Relaxed structures: Sb4S3Te3

Sheets with different numbers of (100) layers were taken from layered Sb4S3Te3, stacked as in the bulk. Indices refer to the conventional cell of the ordered crystal (Cm). Each sheet stands free in vacuum, and its atoms and in-plane lattice relaxed.

A sheet of Sb4S3Te3 (Cm), 3 layers, relaxed in PBE+D3(BJ):
30
Lattice="7.0044 0 0 0 4.0633 0 0 0 39.2704" pbc="T T F"
Te 1.155 2.032 6.328
Te 4.798 0 6.715
Sb 2.282 0 8.116
Sb 5.978 2.032 8.555
Te 3.477 2.032 10.193
S 6.926 0 10.393
Sb 4.713 0 12.139
Sb 1.062 2.032 12.167
S 2.271 0 13.442
S 5.836 2.032 13.558
Te 6.932 0 16.04
Te 3.55 2.032 16.355
Sb 1.063 2.032 17.827
Sb 4.743 0 18.195
Te 2.259 0 19.879
S 5.704 2.032 20.045
Sb 6.847 0 21.826
Sb 3.491 2.032 21.823
S 1.044 2.032 23.114
S 4.615 0 23.232
Te 5.701 2.032 25.69
Te 2.336 0 26.011
Sb 6.854 0 27.459
Sb 3.508 2.032 27.878
Te 1.026 2.032 29.537
S 4.449 0 29.704
Sb 2.281 0 31.489
Sb 5.611 2.032 31.519
S 6.793 0 32.769
S 3.401 2.032 32.896
